Relaxed structures: Ta5Nb3C8

A uniaxial stress strained Ta5Nb3C8 along [0001]. Positive strain is tensile. Indices refer to the conventional cell of the ordered crystal (R3m). On the cubic axes of the simpler crystal in which Nb and Ta aren't told apart, [0001] is of the type <111>. The atoms and the rest of the lattice relaxed, so that the only stress is the imposed one.

Ta5Nb3C8 (R3m), -0.75% uniaxial strain along [0001], relaxed in PBE (VASP):
{"group": "R3m", "cell": {"a": 3.175, "c": 61.613}, "sites": [["C", "3a", 0, 0, 0.0625], ["C", "3a", 0, 0, 0.1877], ["C", "3a", 0, 0, 0.3125], ["C", "3a", 0, 0, 0.4375], ["C", "3a", 0, 0, 0.5625], ["C", "3a", 0, 0, 0.6877], ["C", "3a", 0, 0, 0.8122], ["C", "3a", 0, 0, 0.9373], ["Nb", "3a", 0, 0, 0.5], ["Nb", "3a", 0, 0, 0.625], ["Nb", "3a", 0, 0, 0], ["Ta", "3a", 0, 0, 0.1251], ["Ta", "3a", 0, 0, 0.2501], ["Ta", "3a", 0, 0, 0.375], ["Ta", "3a", 0, 0, 0.75], ["Ta", "3a", 0, 0, 0.8749]]}

Ta5Nb3C8 (R3m), +0.75% uniaxial strain along [0001], relaxed in PBE (VASP):
{"group": "R3m", "cell": {"a": 3.162, "c": 62.544}, "sites": [["C", "3a", 0, 0, 0.0625], ["C", "3a", 0, 0, 0.1878], ["C", "3a", 0, 0, 0.3125], ["C", "3a", 0, 0, 0.4375], ["C", "3a", 0, 0, 0.5625], ["C", "3a", 0, 0, 0.6878], ["C", "3a", 0, 0, 0.8122], ["C", "3a", 0, 0, 0.9373], ["Nb", "3a", 0, 0, 0.5], ["Nb", "3a", 0, 0, 0.625], ["Nb", "3a", 0, 0, 0], ["Ta", "3a", 0, 0, 0.125], ["Ta", "3a", 0, 0, 0.2501], ["Ta", "3a", 0, 0, 0.375], ["Ta", "3a", 0, 0, 0.75], ["Ta", "3a", 0, 0, 0.8749]]}

Ta5Nb3C8 (R3m), +1.5% uniaxial strain along [0001], relaxed in PBE (VASP):
{"group": "R3m", "cell": {"a": 3.156, "c": 63.01}, "sites": [["C", "3a", 0, 0, 0.0627], ["C", "3a", 0, 0, 0.1878], ["C", "3a", 0, 0, 0.3122], ["C", "3a", 0, 0, 0.4375], ["C", "3a", 0, 0, 0.5625], ["C", "3a", 0, 0, 0.6875], ["C", "3a", 0, 0, 0.8122], ["C", "3a", 0, 0, 0.9375], ["Nb", "3a", 0, 0, 0], ["Nb", "3a", 0, 0, 0.375], ["Nb", "3a", 0, 0, 0.5], ["Ta", "3a", 0, 0, 0.1251], ["Ta", "3a", 0, 0, 0.25], ["Ta", "3a", 0, 0, 0.625], ["Ta", "3a", 0, 0, 0.7499], ["Ta", "3a", 0, 0, 0.875]]}

Ta5Nb3C8 (R3m), +1.5% uniaxial strain along [0001], other dimensions held, relaxed in PBE (VASP):
{"group": "R3m", "cell": {"a": 3.168, "c": 63.01}, "sites": [["C", "3a", 0, 0, 0.0628], ["C", "3a", 0, 0, 0.1878], ["C", "3a", 0, 0, 0.3122], ["C", "3a", 0, 0, 0.4375], ["C", "3a", 0, 0, 0.5625], ["C", "3a", 0, 0, 0.6875], ["C", "3a", 0, 0, 0.8122], ["C", "3a", 0, 0, 0.9375], ["Nb", "3a", 0, 0, 0.375], ["Nb", "3a", 0, 0, 0.5], ["Nb", "3a", 0, 0, 0], ["Ta", "3a", 0, 0, 0.1252], ["Ta", "3a", 0, 0, 0.25], ["Ta", "3a", 0, 0, 0.625], ["Ta", "3a", 0, 0, 0.7499], ["Ta", "3a", 0, 0, 0.875]]}
